Relaxed structures: W2S3Se

Biaxial strain was applied to W2S3Se in the (100) plane. Positive strain is tensile. Indices refer to the conventional cell of the ordered crystal (Cm). On the hexagonal axes of the simpler crystal in which S and Se aren't told apart, (100) is of the type {0001}. The atoms and the rest of the lattice relaxed, so that the only stress is the imposed one.

W2S3Se (Cm), -2% biaxial strain in the (100) plane, relaxed in PBE+D3(BJ) (GPAW):
{"group": "Cm", "cell": {"a": 12.541, "b": 3.124, "c": 5.405, "beta": 98.16}, "sites": [["S", "2a", 0.1244, 0, 0.3743], ["S", "2a", 0.3681, 0.5, 0.291], ["S", "2a", 0.3703, 0, 0.7897], ["Se", "2a", 0.1378, 0.5, 0.8786], ["W", "2a", 0.4965, 0.5, 0.001], ["W", "2a", 0.4967, 0, 0.4967]]}

W2S3Se (Cm), -1% biaxial strain in the (100) plane, relaxed in PBE+D3(BJ) (GPAW):
{"group": "Cm", "cell": {"a": 12.479, "b": 3.156, "c": 5.46, "beta": 98.29}, "sites": [["S", "2a", 0.1241, 0, 0.3743], ["S", "2a", 0.3683, 0.5, 0.2911], ["S", "2a", 0.3707, 0, 0.7898], ["Se", "2a", 0.1375, 0.5, 0.8785], ["W", "2a", 0.4965, 0.5, 0.0013], ["W", "2a", 0.4967, 0, 0.4964]]}

W2S3Se (Cm), +1% biaxial strain in the (100) plane, relaxed in PBE+D3(BJ) (GPAW):
{"group": "Cm", "cell": {"a": 12.354, "b": 3.219, "c": 5.57, "beta": 98.53}, "sites": [["S", "2a", 0.1237, 0, 0.3741], ["S", "2a", 0.3686, 0.5, 0.2913], ["S", "2a", 0.3715, 0, 0.79], ["Se", "2a", 0.1369, 0.5, 0.8782], ["W", "2a", 0.4965, 0.5, 0.0019], ["W", "2a", 0.4967, 0, 0.4958]]}

W2S3Se (Cm), +2% biaxial strain in the (100) plane, relaxed in PBE+D3(BJ) (GPAW):
{"group": "Cm", "cell": {"a": 12.294, "b": 3.251, "c": 5.626, "beta": 98.66}, "sites": [["S", "2a", 0.1235, 0, 0.3741], ["S", "2a", 0.3688, 0.5, 0.2914], ["S", "2a", 0.3718, 0, 0.7901], ["Se", "2a", 0.1366, 0.5, 0.8781], ["W", "2a", 0.4965, 0.5, 0.0022], ["W", "2a", 0.4967, 0, 0.4955]]}

W2S3Se (Cm), +2% biaxial strain in the (100) plane, other dimensions held, relaxed in PBE+D3(BJ) (GPAW):
{"group": "Cm", "cell": {"a": 12.421, "b": 3.251, "c": 5.626, "beta": 98.58}, "sites": [["S", "2a", 0.1223, 0, 0.3737], ["S", "2a", 0.37, 0.5, 0.2917], ["S", "2a", 0.373, 0, 0.7905], ["Se", "2a", 0.1354, 0.5, 0.8777], ["W", "2a", 0.4965, 0.5, 0.0022], ["W", "2a", 0.4967, 0, 0.4956]]}
